Relaxed structures: Pt3Fe

One point defect at a time was put into Pt3Fe: Fe vacancy; Pt vacancy. The perfect cell has 32 atoms. Its lattice was held, and the atoms relaxed.

A neutral Fe vacancy in Pt3Fe (Pm-3m), 32-atom cell, spin-polarized, relaxed in PBEsol (Quantum ESPRESSO):
{"group": "Pm-3m", "cell": {"a": 7.709}, "sites": [["Fe", "1b", 0.5, 0.5, 0.5], ["Fe", "3c", 0, 0.5, 0.5], ["Fe", "3d", 0, 0, 0.5], ["Pt", "12i", 0, 0.2491, 0.2491], ["Pt", "12j", 0.2496, 0.2496, 0.5]]}

A neutral Pt vacancy in Pt3Fe (Pm-3m), 32-atom cell, spin-polarized, relaxed in PBEsol (Quantum ESPRESSO):
{"group": "P4/mmm", "cell": {"a": 7.709, "c": 7.709}, "sites": [["Fe", "4j", 0.2435, 0.2435, 0], ["Fe", "4k", 0.2496, 0.2496, 0.5], ["Pt", "1b", 0, 0, 0.5], ["Pt", "1c", 0.5, 0.5, 0], ["Pt", "1d", 0.5, 0.5, 0.5], ["Pt", "2e", 0, 0.5, 0.5], ["Pt", "2f", 0, 0.5, 0], ["Pt", "8s", 0, 0.2459, 0.2442], ["Pt", "8t", 0.2488, 0.5, 0.2499]]}
